Relaxed structures: In2SeS

One point defect at a time was put into In2SeS: S-on-In antisite (next to 1 In and 3 S); In interstitial. The perfect cell has 32 atoms. Its lattice was held, and the atoms relaxed.

A neutral S-on-In antisite (next to 1 In and 3 S) in In2SeS (P-3m1), 32-atom cell, relaxed in PBE+D3(BJ) (VASP):
32
Lattice="7.9126 0 0 -3.9563 6.8525 0 0 0 16.4568" pbc="T T T"
Se 0.057 4.976 1.432
Se 2.099 1.304 1.62
Se 5.991 1.292 1.562
Se 4.07 4.584 1.58
In 0.096 2.642 2.551
In 2.136 5.841 2.846
In -1.963 5.843 2.969
In 4.086 2.383 3.1
S -0.762 2.755 4.89
In 2.039 5.668 5.617
In -2.055 5.845 5.781
In 3.894 2.056 5.917
S -0.093 4.2 6.218
S 1.738 1.207 6.774
S 3.955 4.474 6.768
S 5.582 0.694 7.086
S 0.035 2.229 9.67
S 3.999 2.226 9.706
S -1.92 5.632 9.685
S 2.027 5.617 9.729
In 2.008 1.076 10.785
In 5.982 1.073 10.802
In 0.04 4.486 10.85
In 4.016 4.496 10.841
In 2.027 1.096 13.592
In 5.984 1.096 13.608
In 0.046 4.522 13.65
In 4.021 4.521 13.634
Se 4.002 2.228 14.944
Se 0.054 2.224 14.952
Se -1.929 5.682 14.963
Se 2.039 5.666 14.95

A neutral In interstitial in In2SeS (P-3m1), 32-atom cell, relaxed in PBE+D3(BJ) (VASP):
{"group": "P-3m1", "cell": {"a": 7.913, "c": 16.457}, "sites": [["In", "1a", 0, 0, 0], ["In", "2d", "1/3", "2/3", 0.637], ["In", "2d", "1/3", "2/3", 0.8043], ["In", "6i", 0.1677, 0.3354, 0.3493], ["In", "6i", 0.171, 0.3421, 0.1807], ["S", "2d", "1/3", "2/3", 0.4193], ["S", "6i", 0.1629, 0.3257, 0.5802], ["Se", "2d", "1/3", "2/3", 0.093], ["Se", "6i", 0.1729, 0.3459, 0.896]]}
